Relaxed structures: Ca3Ag3AsP2

One point defect at a time was put into Ca3Ag3AsP2: P vacancy (next to 6 Ag and 3 Ca); P vacancy (next to 3 Ag and 6 Ca). The perfect cell has 27 atoms. Its lattice was held, and the atoms relaxed.

Ca3Ag3AsP2 (P3), relaxed in r2SCAN (VASP):
{"group": "P3", "cell": {"a": 7.095, "c": 4.219}, "sites": [["Ag", "3d", 0.2518, 0.0075, 0.0001], ["As", "1b", "1/3", "2/3", 0.9999], ["Ca", "3d", 0.4119, 0.4086, 0.4999], ["P", "1a", 0, 0, 0.5], ["P", "1c", "2/3", "1/3", 0.9999]]}

Ca3Ag3AsP2 (P3), relaxed in PBE (VASP):
{"group": "P3", "cell": {"a": 7.13, "c": 4.233}, "sites": [["Ag", "3d", 0.0077, 0.2524, 0.9999], ["As", "1c", "2/3", "1/3", 0.0001], ["Ca", "3d", 0.0037, 0.5925, 0.5001], ["P", "1a", 0, 0, 0.5], ["P", "1b", "1/3", "2/3", 0.0001]]}

A neutral P vacancy (next to 6 Ag and 3 Ca) in Ca3Ag3AsP2 (P3), 27-atom cell, relaxed in r2SCAN (VASP):
{"group": "R3", "cell": {"a": 12.289, "c": 12.658}, "sites": [["Ag", "9b", 0.1562, 0.081, 0.0023], ["Ag", "9b", 0.1572, 0.0817, 0.3324], ["Ag", "9b", 0.1693, 0.0884, 0.6658], ["As", "9b", 0.0001, 0.3357, 0.6666], ["Ca", "9b", 0.0599, 0.5316, 0.1678], ["Ca", "9b", 0.06, 0.5318, 0.4988], ["Ca", "9b", 0.0666, 0.5352, 0.8332], ["P", "3a", 0, 0, 0.5059], ["P", "3a", 0, 0, 0.8268], ["P", "9b", 0.0021, 0.6687, 0]]}

A neutral P vacancy (next to 6 Ag and 3 Ca) in Ca3Ag3AsP2 (P3), 27-atom cell, relaxed in PBE (VASP):
{"group": "R3", "cell": {"a": 12.35, "c": 12.7}, "sites": [["Ag", "9b", 0.1576, 0.0819, 0.0019], ["Ag", "9b", 0.1586, 0.0826, 0.3329], ["Ag", "9b", 0.1688, 0.0881, 0.666], ["As", "9b", 0, 0.3354, 0.6666], ["Ca", "9b", 0.0603, 0.532, 0.1677], ["Ca", "9b", 0.0605, 0.5322, 0.499], ["Ca", "9b", 0.0656, 0.535, 0.833], ["P", "3a", 0, 0, 0.5046], ["P", "3a", 0, 0, 0.8279], ["P", "9b", 0.0018, 0.6684, 0.9999]]}

A neutral P vacancy (next to 3 Ag and 6 Ca) in Ca3Ag3AsP2 (P3), 27-atom cell, spin-polarized, relaxed in r2SCAN (VASP):
{"group": "R3", "cell": {"a": 12.289, "c": 12.658}, "sites": [["Ag", "9b", 0.1629, 0.4191, 0.667], ["Ag", "9b", 0.1651, 0.4194, 0.9999], ["Ag", "9b", 0.1658, 0.42, "1/3"], ["As", "9b", 0.0003, 0.6662, 0.3333], ["Ca", "9b", 0.0599, 0.8631, 0.8353], ["Ca", "9b", 0.0603, 0.8654, 0.4994], ["Ca", "9b", 0.0609, 0.8631, 0.1656], ["P", "3a", 0, 0, 0.3293], ["P", "3a", 0, 0, 0.6701], ["P", "9b", 0.0009, 0.3338, 0.4996]]}

A neutral P vacancy (next to 3 Ag and 6 Ca) in Ca3Ag3AsP2 (P3), 27-atom cell, spin-polarized, relaxed in PBE (VASP):
{"group": "R3", "cell": {"a": 12.35, "c": 12.7}, "sites": [["Ag", "9b", 0.1636, 0.4196, 0.6669], ["Ag", "9b", 0.1653, 0.4196, 0], ["Ag", "9b", 0.1662, 0.4201, 0.3334], ["As", "9b", 0.0009, 0.6672, 0.6666], ["Ca", "9b", 0.0606, 0.8632, 0.8342], ["Ca", "9b", 0.061, 0.8661, 0.4994], ["Ca", "9b", 0.0616, 0.8634, 0.1665], ["P", "3a", 0, 0, 0.3297], ["P", "3a", 0, 0, 0.6698], ["P", "9b", 0.0009, 0.3339, 0.4998]]}
